BaGa2B2 (I4/mmm)

This crystal was derived from BaIr2B2 (I4/mmm) by replacing Ir by Ga.

Structure relaxed by PBE in the program VASP. Relaxed separately: the machine-learned potential PET-OMat-S.

Computing times, on virtual CPUs of a shared server
Method | k-points | One run
PBE (VASP) | 10×10×10 | not given
MS2 (GPAW) | 10×10×10 | 8.9 min on 2 CPUs
PET-OMat-S | n/a | 1.2 s on 1 CPU
One run is the wall time to compute the 5-atom cell from scratch, at fixed geometry with those k-points, plus any analysis of its bands, orbitals and charges, which differs between methods.

PBE: This metal's phonons change too much with the k-mesh or smearing to give. The plasma energy is the unscreened one, from the bands' slopes on the Fermi surface, which was sampled on a fine grid of its own, and not on the k-mesh. It is not the plasmon's energy, which is shifted by transitions between bands. Among metals that have been measured, Drude fits to optical data mostly come within 10% of such values for simple and noble metals. They are up to about 40% lower for transition metals and their compounds, and lower still for strongly correlated ones. The mean over directions is a root mean square. The product ρλ of resistivity and mean free path follows from the Fermi surface alone, which was sampled on a fine grid of its own, and not on the k-mesh. It assumes one mean free path λ for all electrons, and gives neither ρ nor λ by itself. The smaller it is, the less resistivity a thin film's or wire's surfaces add. As a guide to real films it is rough: among metals that have been measured, fits to resistivity against thickness match it for some, and are larger for most, at times tenfold. The mean over directions is a harmonic one, and can be far from the value in any one direction: here the values in the basal plane and along c differ by a factor of up to 1.9.

{"space_group": "I4/mmm (No. 139)", "abc_angstrom": [3.918, 3.918, 11.434], "angles": [90, 90, 90], "sites": [["B", "4e", 0, 0, 0.3511], ["Ba", "2a", 0, 0, 0], ["Ga", "4d", 0, 0.5, 0.25]]}

Formation energy (eV/atom): PBE gives 0.276, PET-OMat-S gives 0.279
Volume per atom (Å³): PBE gives 17.55, PET-OMat-S gives 17.57
Drude plasma energy (mean over directions), in eV: PBE gives 4.41
Resistivity times mean free path, ρλ (mean over directions), in 10⁻¹⁶ Ω m²: PBE gives 15.4

It has no band gap in PBE.

At 0 K, PBE finds it unstable, with imaginary vibration at the zone centre (down to 66i cm⁻¹). In PBE it is unstable against its elements.